Computed properties of Pd5P (Cmme)

This crystal was derived from Pd5As (C2/m) by replacing As by Bi, then replacing Bi by P.

How was it computed?
We optimised the atoms and lattice with plane-wave r2SCAN in our DFT code, keeping the symmetry. We then ran the hybrid HSE06 (our DFT code) on the result. For comparison we relaxed it with PBEsol (our DFT code).

Computing times, on virtual CPUs of a shared AMD EPYC server
Method | k-points | One run
r2SCAN (our DFT code) | 7×7×4 | 79 s on 1 CPU
r2SCAN (GPAW) | 7×7×4 | not given
PBEsol (our DFT code) | 7×7×4 | 46 s on 1 CPU
LAK (VASP) | 7×7×4 | not given
HSE06 (our DFT code) | 7×7×4 | 52 s on 8 CPUs
One run is the wall time to compute the 12-atom cell from scratch, at fixed geometry with those k-points, plus any analysis of its bands, orbitals and charges, which differs between methods.

A machine-learned potential finds that this structure, once disturbed, distorts and gains at least 197 meV per atom. The formation energy's elemental references include orthorhombic P. HSE06 tends to make a metal's bands too wide and its moments too large, so a GGA is often nearer to measurement. The density of states is a broadened average over interpolated bands, and can be 20% or more from the value at the Fermi level itself.

What does the calculation predict?
Method | Formation energy (eV/atom) | Volume per atom (Å³) | Density of states within 0.4 eV of E_F (states/eV per atom) | Highest phonon at Γ (cm⁻¹)
r2SCAN | −0.142 | 14.83 | 0.81 | n/a
HSE06 | n/a | n/a | 0.51 | n/a
PBEsol | −0.157 | 14.36 | 0.88 | 245

It has no band gap in r2SCAN, and the states at the Fermi level are mainly Pd d. It has none in HSE06 either.

What is known of its stability?
At 0 K, PBEsol finds it unstable, with imaginary vibration at the zone centre (down to 109i cm⁻¹).

Where are the atoms?
The crystal is orthorhombic (Cmme). Its primitive cell in POSCAR format:
Pd5P
1.0
2.8177 -3.654 0.2139
2.8177 3.654 0.2139
-0.6521 0 8.5915
P Pd
2 10
Direct
0.25 0.25 0.2256
0.75 0.75 0.7744
0.75 0.25 0
0.25 0.75 0
0.25 0.25 0.503
0.75 0.75 0.497
0.25 0.25 0.8424
0.75 0.75 0.1576
0.75 0.25 0.6772
0.25 0.75 0.3228
0.75 0.25 0.3228
0.25 0.75 0.6772